Relaxed structures: Hf2N2Se

Biaxial strain was applied to Hf2N2Se in the (0001) plane. Positive strain is tensile. Indices refer to the conventional cell of the ordered crystal (P63/mmc). The atoms and the rest of the lattice relaxed, so that the only stress is the imposed one.

Hf2N2Se (P63/mmc), relaxed in LDA (GPAW):
{"group": "P6_3/mmc", "cell": {"a": 3.57, "c": 12.95}, "sites": [["Hf", "4f", "1/3", "2/3", 0.0988], ["N", "4f", "1/3", "2/3", 0.5666], ["Se", "2b", 0, 0, 0.25]]}

Hf2N2Se (P63/mmc), -0.75% biaxial strain in the (0001) plane, relaxed in HSE06 (our DFT code):
{"group": "P6_3/mmc", "cell": {"a": 3.588, "c": 13.243}, "sites": [["Hf", "4f", "1/3", "2/3", 0.0983], ["N", "4f", "1/3", "2/3", 0.5657], ["Se", "2b", 0, 0, 0.25]]}

Hf2N2Se (P63/mmc), -0.75% biaxial strain in the (0001) plane, relaxed in PBEsol (our DFT code):
{"group": "P6_3/mmc", "cell": {"a": 3.57, "c": 13.143}, "sites": [["Hf", "4f", "1/3", "2/3", 0.0989], ["N", "4f", "1/3", "2/3", 0.5662], ["Se", "2b", 0, 0, 0.25]]}

Hf2N2Se (P63/mmc), -0.75% biaxial strain in the (0001) plane, relaxed in r2SCAN (our DFT code):
{"group": "P6_3/mmc", "cell": {"a": 3.589, "c": 13.255}, "sites": [["Hf", "4f", "1/3", "2/3", 0.0984], ["N", "4f", "1/3", "2/3", 0.5657], ["Se", "2b", 0, 0, 0.25]]}

Hf2N2Se (P63/mmc), +0.75% biaxial strain in the (0001) plane, relaxed in HSE06 (our DFT code):
{"group": "P6_3/mmc", "cell": {"a": 3.642, "c": 13.106}, "sites": [["Hf", "4f", "1/3", "2/3", 0.0978], ["N", "4f", "1/3", "2/3", 0.5661], ["Se", "2b", 0, 0, 0.25]]}

Hf2N2Se (P63/mmc), +0.75% biaxial strain in the (0001) plane, relaxed in PBEsol (our DFT code):
{"group": "P6_3/mmc", "cell": {"a": 3.624, "c": 12.997}, "sites": [["Hf", "4f", "1/3", "2/3", 0.0983], ["N", "4f", "1/3", "2/3", 0.5668], ["Se", "2b", 0, 0, 0.25]]}

Hf2N2Se (P63/mmc), +0.75% biaxial strain in the (0001) plane, relaxed in r2SCAN (our DFT code):
{"group": "P6_3/mmc", "cell": {"a": 3.643, "c": 13.115}, "sites": [["Hf", "4f", "1/3", "2/3", 0.0979], ["N", "4f", "1/3", "2/3", 0.5661], ["Se", "2b", 0, 0, 0.25]]}

Hf2N2Se (P63/mmc), +1.5% biaxial strain in the (0001) plane, relaxed in HSE06 (our DFT code):
{"group": "P6_3/mmc", "cell": {"a": 3.669, "c": 13.038}, "sites": [["Hf", "4f", "1/3", "2/3", 0.0975], ["N", "4f", "1/3", "2/3", 0.5663], ["Se", "2b", 0, 0, 0.25]]}

Hf2N2Se (P63/mmc), +1.5% biaxial strain in the (0001) plane, relaxed in PBEsol (our DFT code):
{"group": "P6_3/mmc", "cell": {"a": 3.651, "c": 12.925}, "sites": [["Hf", "4f", "1/3", "2/3", 0.0981], ["N", "4f", "1/3", "2/3", 0.5671], ["Se", "2b", 0, 0, 0.25]]}

Hf2N2Se (P63/mmc), +1.5% biaxial strain in the (0001) plane, relaxed in r2SCAN (our DFT code):
{"group": "P6_3/mmc", "cell": {"a": 3.67, "c": 13.048}, "sites": [["Hf", "4f", "1/3", "2/3", 0.0976], ["N", "4f", "1/3", "2/3", 0.5663], ["Se", "2b", 0, 0, 0.25]]}

Hf2N2Se (P63/mmc), +1.5% biaxial strain in the (0001) plane, relaxed in LDA (GPAW):
{"group": "P6_3/mmc", "cell": {"a": 3.624, "c": 12.803}, "sites": [["Hf", "4f", "1/3", "2/3", 0.0984], ["N", "4f", "1/3", "2/3", 0.5673], ["Se", "2b", 0, 0, 0.25]]}

Hf2N2Se (P63/mmc), +1.5% biaxial strain in the (0001) plane, other dimensions held, relaxed in HSE06 (our DFT code):
{"group": "P6_3/mmc", "cell": {"a": 3.669, "c": 13.174}, "sites": [["Hf", "4f", "1/3", "2/3", 0.0971], ["N", "4f", "1/3", "2/3", 0.5658], ["Se", "2b", 0, 0, 0.25]]}

Hf2N2Se (P63/mmc), +1.5% biaxial strain in the (0001) plane, other dimensions held, relaxed in PBEsol (our DFT code):
{"group": "P6_3/mmc", "cell": {"a": 3.651, "c": 13.069}, "sites": [["Hf", "4f", "1/3", "2/3", 0.0977], ["N", "4f", "1/3", "2/3", 0.5665], ["Se", "2b", 0, 0, 0.25]]}

Hf2N2Se (P63/mmc), +1.5% biaxial strain in the (0001) plane, other dimensions held, relaxed in r2SCAN (our DFT code):
{"group": "P6_3/mmc", "cell": {"a": 3.67, "c": 13.185}, "sites": [["Hf", "4f", "1/3", "2/3", 0.0972], ["N", "4f", "1/3", "2/3", 0.5658], ["Se", "2b", 0, 0, 0.25]]}
